Relaxed structures: TaNbO5

In TaNbO5, a fraction x of the Nb atoms was replaced by V. Every composition used one cell of 14 atoms with 2 of these sites, and the atoms and the lattice relaxed.

TaNbO5 (Pmc21), relaxed in r2SCAN (VASP) (doubtful):
{"group": "Pmc2_1", "cell": {"a": 3.788, "b": 7.344, "c": 6.221}, "sites": [["Nb", "2a", 0, 0.3688, 0.5271], ["O", "2a", 0, 0.1082, 0.6463], ["O", "2a", 0, 0.251, 0.2566], ["O", "2a", 0, 0.3883, 0.8674], ["O", "2b", 0.5, 0.0915, 0.9552], ["O", "2b", 0.5, 0.4062, 0.5585], ["Ta", "2a", 0, 0.1309, 0.9758]]}

TaNbO5 (Pmc21), relaxed in LDA+U (VASP):
{"group": "Pmc2_1", "cell": {"a": 3.759, "b": 7.275, "c": 6.155}, "sites": [["Nb", "2a", 0, 0.3715, 0.5299], ["O", "2a", 0, 0.1102, 0.6457], ["O", "2a", 0, 0.2512, 0.2563], ["O", "2a", 0, 0.3879, 0.8664], ["O", "2b", 0.5, 0.0862, 0.952], ["O", "2b", 0.5, 0.4117, 0.5601], ["Ta", "2a", 0, 0.1286, 0.9766]]}

TaNbO5 (Pmc21), relaxed in revPBE (SIESTA):
{"group": "Pmc2_1", "cell": {"a": 3.829, "b": 7.456, "c": 6.3}, "sites": [["Nb", "2a", 0, 0.3648, 0.525], ["O", "2a", 0, 0.1062, 0.6471], ["O", "2a", 0, 0.2509, 0.2566], ["O", "2a", 0, 0.3882, 0.8693], ["O", "2b", 0.5, 0.0967, 0.9596], ["O", "2b", 0.5, 0.4007, 0.5558], ["Ta", "2a", 0, 0.1344, 0.9736]]}

Ta2NbVO10 (Pm), unstable to distortion according to a learned potential, relaxed in r2SCAN (VASP) (doubtful):
{"group": "Pm", "cell": {"a": 6.188, "b": 3.722, "c": 7.196, "beta": 92.59}, "sites": [["Nb", "1a", 0.4604, 0, 0.5167], ["O", "1a", 0.096, 0, 0.4997], ["O", "1a", 0.2585, 0, 0.1664], ["O", "1a", 0.3445, 0, 0.7835], ["O", "1a", 0.6547, 0, 0.2941], ["O", "1a", 0.7207, 0, 0.6576], ["O", "1a", 0.8599, 0, 0.0095], ["O", "1b", 0.0394, 0.5, 0.815], ["O", "1b", 0.4114, 0.5, 0.4723], ["O", "1b", 0.5482, 0.5, 0.9802], ["O", "1b", 0.975, 0.5, 0.2596], ["Ta", "1a", 0.018, 0, 0.7619], ["Ta", "1a", 0.5407, 0, 0.0327], ["V", "1a", 0.9984, 0, 0.2509]]}

Ta2NbVO10 (Pm), unstable to distortion according to a learned potential, relaxed in PBEsol (GPAW):
{"group": "Pm", "cell": {"a": 6.162, "b": 3.716, "c": 7.199, "beta": 92.72}, "sites": [["Nb", "1a", 0.4597, 0, 0.5163], ["O", "1a", 0.0964, 0, 0.5006], ["O", "1a", 0.2588, 0, 0.1671], ["O", "1a", 0.3458, 0, 0.7824], ["O", "1a", 0.6547, 0, 0.2944], ["O", "1a", 0.7211, 0, 0.6547], ["O", "1a", 0.859, 0, 0.0084], ["O", "1b", 0.0409, 0.5, 0.8184], ["O", "1b", 0.4117, 0.5, 0.4718], ["O", "1b", 0.5472, 0.5, 0.978], ["O", "1b", 0.9743, 0.5, 0.2601], ["Ta", "1a", 0.0184, 0, 0.7627], ["Ta", "1a", 0.5403, 0, 0.033], ["V", "1a", 0.9976, 0, 0.252]]}

Ta2NbVO10 (Pm), unstable to distortion according to a learned potential, relaxed in LDA+U (VASP):
{"group": "Pm", "cell": {"a": 6.066, "b": 3.712, "c": 7.131, "beta": 93.04}, "sites": [["Nb", "1a", 0.4486, 0, 0.5054], ["O", "1a", 0.0963, 0, 0.501], ["O", "1a", 0.2759, 0, 0.1834], ["O", "1a", 0.3461, 0, 0.7794], ["O", "1a", 0.6723, 0, 0.2982], ["O", "1a", 0.7173, 0, 0.6542], ["O", "1a", 0.8603, 0, 0.0104], ["O", "1b", 0.0427, 0.5, 0.8175], ["O", "1b", 0.4124, 0.5, 0.4631], ["O", "1b", 0.553, 0.5, 0.9806], ["O", "1b", 0.9798, 0.5, 0.2588], ["Ta", "1a", 0.0098, 0, 0.764], ["Ta", "1a", 0.5287, 0, 0.0287], ["V", "1a", 0.9827, 0, 0.2552]]}

Ta2NbVO10 (Pm), unstable to distortion according to a learned potential, relaxed in revPBE (SIESTA):
{"group": "Pm", "cell": {"a": 6.587, "b": 3.721, "c": 7.334, "beta": 91.2}, "sites": [["Nb", "1a", 0.4838, 0, 0.5478], ["O", "1a", 0.0918, 0, 0.4951], ["O", "1a", 0.2416, 0, 0.1407], ["O", "1a", 0.3403, 0, 0.7869], ["O", "1a", 0.6032, 0, 0.2898], ["O", "1a", 0.7334, 0, 0.6627], ["O", "1a", 0.8548, 0, 0.011], ["O", "1b", 0.0346, 0.5, 0.8083], ["O", "1b", 0.422, 0.5, 0.5025], ["O", "1b", 0.5401, 0.5, 0.9778], ["O", "1b", 0.9721, 0.5, 0.2566], ["Ta", "1a", 0.0344, 0, 0.7467], ["Ta", "1a", 0.5576, 0, 0.0386], ["V", "1a", 0.0161, 0, 0.2355]]}

TaVO5 (Pmc21), unstable to distortion according to a learned potential, relaxed in r2SCAN (VASP):
{"group": "Pmc2_1", "cell": {"a": 3.626, "b": 7.032, "c": 6.513}, "sites": [["O", "2a", 0, 0.1188, 0.6549], ["O", "2a", 0, 0.2312, 0.2675], ["O", "2a", 0, 0.4016, 0.9183], ["O", "2b", 0.5, 0.0643, 0.9528], ["O", "2b", 0.5, 0.3649, 0.5421], ["Ta", "2a", 0, 0.1369, 0.9586], ["V", "2a", 0, 0.343, 0.4929]]}

TaVO5 (Pmc21), unstable to distortion according to a learned potential, relaxed in LDA+U (VASP):
{"group": "Pmc2_1", "cell": {"a": 3.611, "b": 6.937, "c": 6.42}, "sites": [["O", "2a", 0, 0.1182, 0.655], ["O", "2a", 0, 0.2294, 0.2668], ["O", "2a", 0, 0.3984, 0.9167], ["O", "2b", 0.5, 0.0559, 0.9431], ["O", "2b", 0.5, 0.3669, 0.5445], ["Ta", "2a", 0, 0.1277, 0.9644], ["V", "2a", 0, 0.3477, 0.4965]]}
